Relaxed structures: NiAl2O4

In NiAl2O4, one Ni atom in 4 was replaced by Li or Zn. All runs used one cell of 28 atoms, in which the atoms and the lattice relaxed.

Li substituting for Ni in NiAl2O4 (I41/amd), 1 in 4, spin-polarized, relaxed in PBEsol:
{"group": "P-4m2", "cell": {"a": 5.699, "c": 8.01}, "sites": [["Al", "4j", 0, 0.2489, 0.3712], ["Al", "4k", 0.2425, 0.5, 0.1241], ["Li", "1a", 0, 0, 0], ["Ni", "1c", 0.5, 0.5, 0.5], ["Ni", "2g", 0, 0.5, 0.7509], ["O", "4j", 0, 0.2246, 0.6113], ["O", "4j", 0, 0.2777, 0.1404], ["O", "4k", 0.2244, 0.5, 0.3672], ["O", "4k", 0.2785, 0.5, 0.8858]]}

Li substituting for Ni in NiAl2O4 (I41/amd), 1 in 4, spin-polarized, relaxed in r2SCAN (doubtful: the cells may differ in a second way, such as a distortion that only some of them made, so their differences needn't come from the stated change):
{"group": "P-4m2", "cell": {"a": 5.713, "c": 7.961}, "sites": [["Al", "4j", 0, 0.2466, 0.3722], ["Al", "4k", 0.2442, 0.5, 0.1235], ["Li", "1a", 0, 0, 0], ["Ni", "1c", 0.5, 0.5, 0.5], ["Ni", "2g", 0, 0.5, 0.7563], ["O", "4j", 0, 0.2243, 0.6115], ["O", "4j", 0, 0.2799, 0.1405], ["O", "4k", 0.2253, 0.5, 0.3682], ["O", "4k", 0.2838, 0.5, 0.8844]]}

Zn substituting for Ni in NiAl2O4 (I41/amd), 1 in 4, spin-polarized, relaxed in PBEsol:
{"group": "P-4m2", "cell": {"a": 5.713, "c": 8.066}, "sites": [["Al", "4j", 0, 0.2506, 0.375], ["Al", "4k", 0.2498, 0.5, 0.1254], ["Ni", "1c", 0.5, 0.5, 0.5], ["Ni", "2g", 0, 0.5, 0.7473], ["O", "4j", 0, 0.2219, 0.6114], ["O", "4j", 0, 0.278, 0.1391], ["O", "4k", 0.2218, 0.5, 0.3621], ["O", "4k", 0.2771, 0.5, 0.8884], ["Zn", "1a", 0, 0, 0]]}

Zn substituting for Ni in NiAl2O4 (I41/amd), 1 in 4, spin-polarized, relaxed in r2SCAN (doubtful: the cells may differ in a second way, such as a distortion that only some of them made, so their differences needn't come from the stated change):
{"group": "P-4m2", "cell": {"a": 5.756, "c": 7.956}, "sites": [["Al", "4j", 0, 0.2506, 0.376], ["Al", "4k", 0.2507, 0.5, 0.1261], ["Ni", "1c", 0.5, 0.5, 0.5], ["Ni", "2g", 0, 0.5, 0.7534], ["O", "4j", 0, 0.2206, 0.6135], ["O", "4j", 0, 0.2806, 0.1369], ["O", "4k", 0.2181, 0.5, 0.3647], ["O", "4k", 0.2837, 0.5, 0.8857], ["Zn", "1a", 0, 0, 0]]}
